Relaxed structures: Sn3SiGe4

In Sn3SiGe4, one Sn atom in 12 (site 1 of 3) was replaced by Al, In or Bi. All runs used one cell of 32 atoms, in which the atoms and the lattice relaxed.

Sn3SiGe4 (Cm), relaxed in PBE (our DFT code):
{"group": "Cm", "cell": {"a": 15.761, "b": 4.295, "c": 7.431, "beta": 117.41}, "sites": [["Ge", "2a", 0.0266, 0, 0.6869], ["Ge", "2a", 0.2119, 0, 0.8581], ["Ge", "2a", 0.466, 0.5, 0.3081], ["Ge", "2a", 0.4693, 0, 0.7948], ["Si", "2a", 0.2911, 0, 0.6397], ["Sn", "2a", 0.0289, 0.5, 0.1991], ["Sn", "2a", 0.2293, 0.5, 0.4171], ["Sn", "2a", 0.2767, 0.5, 0.0961]]}

Sn3SiGe4 (Cm), relaxed in PBEsol (VASP):
{"group": "Cm", "cell": {"a": 15.564, "b": 4.244, "c": 7.331, "beta": 117.35}, "sites": [["Ge", "2a", 0.0265, 0, 0.6869], ["Ge", "2a", 0.2112, 0, 0.8575], ["Ge", "2a", 0.4653, 0.5, 0.3072], ["Ge", "2a", 0.4703, 0, 0.7957], ["Si", "2a", 0.292, 0, 0.6408], ["Sn", "2a", 0.0292, 0.5, 0.1997], ["Sn", "2a", 0.2293, 0.5, 0.4171], ["Sn", "2a", 0.2761, 0.5, 0.0951]]}

Al substituting for Sn (site 1 of 3) in Sn3SiGe4 (Cm), 1 in 12, relaxed in PBE (our DFT code):
32
Lattice="-3.491 -4.2705 6.4792 -3.491 4.2705 6.4792 -12.4548 4.2705 -6.3593" pbc="T T T"
Ge -13.317 4.247 -3.976
Ge -11.059 4.253 -2.731
Ge -7.215 2.135 -2.399
Sn -15.012 2.135 -0.844
Al -15.034 6.406 -0.787
Si -11.117 4.294 -0.272
Sn -12.567 6.406 0.223
Sn -4.46 -0.005 0.308
Sn -12.451 2.135 0.32
Ge -8.98 -0.002 0.99
Ge -8.98 4.273 0.99
Ge -8.811 2.135 2.435
Ge -16.808 4.294 2.503
Sn -5.112 0.001 3.04
Sn -13.152 2.135 3.041
Sn -13.122 6.406 2.987
Ge -6.556 -2.135 3.705
Ge -6.567 2.135 3.7
Ge -14.55 4.288 3.749
Ge -2.691 0.11 4.124
Ge -10.711 2.135 4.086
Sn -10.505 -0.002 5.624
Sn -10.505 4.272 5.624
Si -6.606 -2.135 6.162
Si -6.59 2.135 6.163
Si -14.608 4.247 6.208
Sn -7.951 0.005 6.787
Ge -4.467 -2.135 7.431
Ge -4.409 2.135 7.355
Ge -12.291 2.135 8.918
Sn -8.603 -0.001 9.52
Ge -6.183 -0.11 10.604

In substituting for Sn (site 1 of 3) in Sn3SiGe4 (Cm), 1 in 12, relaxed in PBE (our DFT code):
32
Lattice="-3.5164 -4.2916 6.5169 -3.5164 4.2916 6.5169 -12.4898 4.2916 -6.3668" pbc="T T T"
Ge -13.359 4.272 -3.968
Ge -11.089 4.278 -2.721
Ge -7.239 2.146 -2.397
Sn -15.059 2.146 -0.81
In -15.069 6.437 -0.737
Si -11.126 4.289 -0.253
Sn -4.491 0.005 0.309
Sn -12.492 6.437 0.296
Sn -12.493 2.146 0.355
Ge -8.989 0.01 1.017
Ge -8.989 4.281 1.017
Ge -8.841 2.146 2.473
Ge -16.875 4.312 2.549
Sn -5.169 -0.01 3.043
Sn -13.183 6.437 3.037
Sn -13.201 2.146 3.082
Ge -6.614 -2.146 3.734
Ge -6.593 2.146 3.751
Ge -14.605 4.306 3.796
Ge -2.735 0.032 4.083
Ge -10.75 2.146 4.129
Sn -10.56 -0.005 5.659
Sn -10.56 4.296 5.659
Si -6.65 -2.146 6.197
Si -6.656 2.146 6.222
Si -14.642 4.294 6.264
Sn -8.007 -0.005 6.826
Ge -4.502 -2.146 7.468
Ge -4.512 2.146 7.459
Ge -12.375 2.146 8.973
Sn -8.685 0.01 9.56
Ge -6.251 -0.032 10.6

Bi substituting for Sn (site 1 of 3) in Sn3SiGe4 (Cm), 1 in 12, relaxed in PBE (our DFT code):
32
Lattice="-3.5085 -4.3189 6.5814 -3.5085 4.3189 6.5814 -12.444 4.3189 -6.4208" pbc="T T T"
Ge -13.281 4.339 -4.014
Ge -11.034 4.33 -2.733
Ge -7.191 2.159 -2.395
Bi -15.008 6.478 -0.763
Sn -14.982 2.159 -0.736
Si -11.092 4.304 -0.272
Sn -4.471 0.012 0.303
Sn -12.418 2.159 0.407
Sn -12.343 6.478 0.454
Ge -8.962 0 1.039
Ge -8.962 4.319 1.039
Ge -8.834 2.159 2.481
Ge -16.79 4.299 2.567
Sn -5.195 0 3.026
Sn -13.122 2.159 3.135
Sn -13.156 6.478 3.151
Ge -6.583 -2.159 3.762
Ge -6.577 2.159 3.777
Ge -14.543 4.308 3.849
Ge -2.738 -0.087 4.05
Ge -10.685 2.159 4.2
Sn -10.541 -0.004 5.72
Sn -10.541 4.322 5.72
Si -6.65 -2.159 6.221
Si -6.676 2.159 6.241
Si -14.6 4.334 6.309
Sn -7.98 -0.012 6.885
Ge -4.52 -2.159 7.526
Ge -4.603 2.159 7.63
Ge -12.349 2.159 9.056
Sn -8.704 0 9.607
Ge -6.247 0.087 10.631

Bi substituting for Sn (site 1 of 3) in Sn3SiGe4 (Cm), 1 in 12, relaxed in PBEsol (VASP):
32
Lattice="-3.4649 -4.2662 6.4973 -3.4649 4.2662 6.4973 -12.2865 4.2662 -6.3373" pbc="T T T"
Ge -13.116 4.286 -3.962
Ge -10.903 4.278 -2.704
Ge -7.111 2.133 -2.365
Bi -14.816 6.399 -0.751
Sn -14.79 2.133 -0.72
Si -10.941 4.252 -0.268
Sn -4.413 0.014 0.301
Sn -12.259 2.133 0.402
Sn -12.187 6.399 0.45
Ge -8.839 0 1.034
Ge -8.839 4.266 1.034
Ge -8.725 2.133 2.452
Ge -16.581 4.246 2.535
Sn -5.136 0.001 2.984
Sn -12.963 2.133 3.091
Sn -13 6.399 3.107
Ge -6.508 -2.133 3.705
Ge -6.501 2.133 3.725
Ge -14.368 4.254 3.794
Ge -2.711 -0.088 3.997
Ge -10.558 2.133 4.148
Sn -10.405 -0.005 5.651
Sn -10.405 4.271 5.651
Si -6.553 -2.133 6.141
Si -6.582 2.133 6.163
Si -14.406 4.28 6.229
Sn -7.878 -0.014 6.798
Ge -4.454 -2.133 7.439
Ge -4.535 2.133 7.538
Ge -12.199 2.133 8.942
Sn -8.601 -0.001 9.481
Ge -6.176 0.088 10.494
